Hexagonal Pt2Al from first principles

This crystal was derived from Ni2Al (P-3m1) by replacing Ni by Pt.

How was it computed?
Structure relaxed by r2SCAN in our DFT code. Relaxed separately: the machine-learned potential SevenNet-l3i5.

Computing times, on virtual CPUs of a shared Intel Xeon (Granite Rapids) server
Method | k-points | One run
r2SCAN (our DFT code) | 10×10×7 | 48 s on 1 CPU
r2SCAN (VASP) | 10×10×7 | not given
r2SCAN+rVV10 (our DFT code) | 10×10×7 | 30 s on 1 CPU
SevenNet-l3i5 | n/a | under 1 s on 1 CPU
One run is the wall time to compute the 6-atom cell from scratch, at fixed geometry with those k-points, plus any analysis of its bands, orbitals and charges, which differs between methods.

A machine-learned potential finds that this structure, once disturbed, distorts and gains at least 63 meV per atom. The density of states is a broadened average over interpolated bands, and can be 20% or more from the value at the Fermi level itself.

Where are the atoms?
data_Pt2Al
_symmetry_space_group_name_H-M 'P63/mmc'
_symmetry_Int_Tables_number 194
_cell_length_a 4.294
_cell_length_b 4.294
_cell_length_c 5.538
_cell_angle_alpha 90
_cell_angle_beta 90
_cell_angle_gamma 120
loop_
_atom_site_label
_atom_site_fract_x
_atom_site_fract_y
_atom_site_fract_z
Al1 0.3333 0.6667 0.25
Pt1 0.6667 0.3333 0.25
Pt2 0 0 0

What does the calculation predict?
Property | r2SCAN | SevenNet-l3i5
Formation energy (eV/atom) | −0.843 | −0.824
Volume per atom (Å³) | 14.74 | 15.06
Bulk modulus (GPa) | n/a | 198
Density of states at E_F (states/eV per atom) | 0.29 | n/a

It has no band gap in r2SCAN, and the states at the Fermi level are mainly Pt d.

What is known of its stability?
At 0 K, SevenNet-l3i5 finds it unstable, with imaginary vibration in a supercell of 48 atoms (down to 55i cm⁻¹).